Relaxed structures: BAs

Biaxial strain was applied to BAs in the (110) plane. Positive strain is tensile. The atoms and the rest of the lattice relaxed, so that the only stress is the imposed one.

BAs (F-43m), -1.2% biaxial strain in the (110) plane, relaxed in PBEsol (Quantum ESPRESSO):
{"group": "Imm2", "cell": {"a": 3.34, "b": 3.394, "c": 4.723}, "sites": [["As", "2a", 0, 0, 0.9992], ["B", "2b", 0, 0.5, 0.7508]]}

BAs (F-43m), -1.2% biaxial strain in the (110) plane, relaxed in AM05 (VASP):
{"group": "Imm2", "cell": {"a": 3.336, "b": 3.39, "c": 4.718}, "sites": [["As", "2a", 0, 0, 0.9992], ["B", "2b", 0, 0.5, 0.7508]]}

BAs (F-43m), -1.2% biaxial strain in the (110) plane, relaxed in r2SCAN (GPAW):
{"group": "Imm2", "cell": {"a": 3.343, "b": 3.395, "c": 4.727}, "sites": [["As", "2a", 0, 0, 0.9993], ["B", "2b", 0, 0.5, 0.7507]]}

BAs (F-43m), -1.2% biaxial strain in the (110) plane, relaxed in LDA (CP2K):
{"group": "Imm2", "cell": {"a": 3.305, "b": 3.357, "c": 4.674}, "sites": [["As", "2a", 0, 0, 0.9992], ["B", "2b", 0, 0.5, 0.7508]]}

BAs (F-43m), +1.2% biaxial strain in the (110) plane, relaxed in PBEsol (Quantum ESPRESSO):
{"group": "Imm2", "cell": {"a": 3.369, "b": 3.421, "c": 4.838}, "sites": [["As", "2a", 0, 0, 0.9993], ["B", "2b", 0, 0.5, 0.7507]]}

BAs (F-43m), +1.2% biaxial strain in the (110) plane, relaxed in AM05 (VASP):
{"group": "Imm2", "cell": {"a": 3.366, "b": 3.417, "c": 4.833}, "sites": [["As", "2a", 0, 0, 0.0007], ["B", "2b", 0, 0.5, 0.2493]]}

BAs (F-43m), +1.2% biaxial strain in the (110) plane, relaxed in r2SCAN (GPAW):
{"group": "Imm2", "cell": {"a": 3.373, "b": 3.424, "c": 4.842}, "sites": [["As", "2a", 0, 0, 0.9995], ["B", "2b", 0, 0.5, 0.7505]]}

BAs (F-43m), +1.2% biaxial strain in the (110) plane, relaxed in LDA (CP2K):
{"group": "Imm2", "cell": {"a": 3.335, "b": 3.385, "c": 4.787}, "sites": [["As", "2a", 0, 0, 0.9994], ["B", "2b", 0, 0.5, 0.7506]]}

BAs (F-43m), +2.4% biaxial strain in the (110) plane, relaxed in PBEsol (Quantum ESPRESSO):
{"group": "Imm2", "cell": {"a": 3.359, "b": 3.461, "c": 4.895}, "sites": [["As", "2a", 0, 0, 0.9988], ["B", "2b", 0, 0.5, 0.7512]]}

BAs (F-43m), +2.4% biaxial strain in the (110) plane, relaxed in AM05 (VASP):
{"group": "Imm2", "cell": {"a": 3.356, "b": 3.458, "c": 4.89}, "sites": [["As", "2a", 0, 0, 0.9988], ["B", "2b", 0, 0.5, 0.7512]]}

BAs (F-43m), +2.4% biaxial strain in the (110) plane, relaxed in r2SCAN (GPAW):
{"group": "Imm2", "cell": {"a": 3.365, "b": 3.465, "c": 4.9}, "sites": [["As", "2a", 0, 0, 0.9991], ["B", "2b", 0, 0.5, 0.7509]]}

BAs (F-43m), +2.4% biaxial strain in the (110) plane, relaxed in LDA (CP2K):
{"group": "Imm2", "cell": {"a": 3.326, "b": 3.425, "c": 4.844}, "sites": [["As", "2a", 0, 0, 0.9989], ["B", "2b", 0, 0.5, 0.7511]]}

BAs (F-43m), +2.4% biaxial strain in the (110) plane, other dimensions held, relaxed in PBEsol (Quantum ESPRESSO):
{"group": "Imm2", "cell": {"a": 3.38, "b": 3.461, "c": 4.895}, "sites": [["As", "2a", 0, 0, 0.9991], ["B", "2b", 0, 0.5, 0.7509]]}

BAs (F-43m), +2.4% biaxial strain in the (110) plane, other dimensions held, relaxed in AM05 (VASP):
{"group": "Imm2", "cell": {"a": 3.377, "b": 3.458, "c": 4.89}, "sites": [["As", "2a", 0, 0, 0.9991], ["B", "2b", 0, 0.5, 0.7509]]}

BAs (F-43m), +2.4% biaxial strain in the (110) plane, other dimensions held, relaxed in r2SCAN (GPAW):
{"group": "Imm2", "cell": {"a": 3.383, "b": 3.465, "c": 4.9}, "sites": [["As", "2a", 0, 0, 0.9993], ["B", "2b", 0, 0.5, 0.7507]]}

BAs (F-43m), +2.4% biaxial strain in the (110) plane, other dimensions held, relaxed in LDA (CP2K):
{"group": "Imm2", "cell": {"a": 3.345, "b": 3.425, "c": 4.844}, "sites": [["As", "2a", 0, 0, 0.9991], ["B", "2b", 0, 0.5, 0.7509]]}
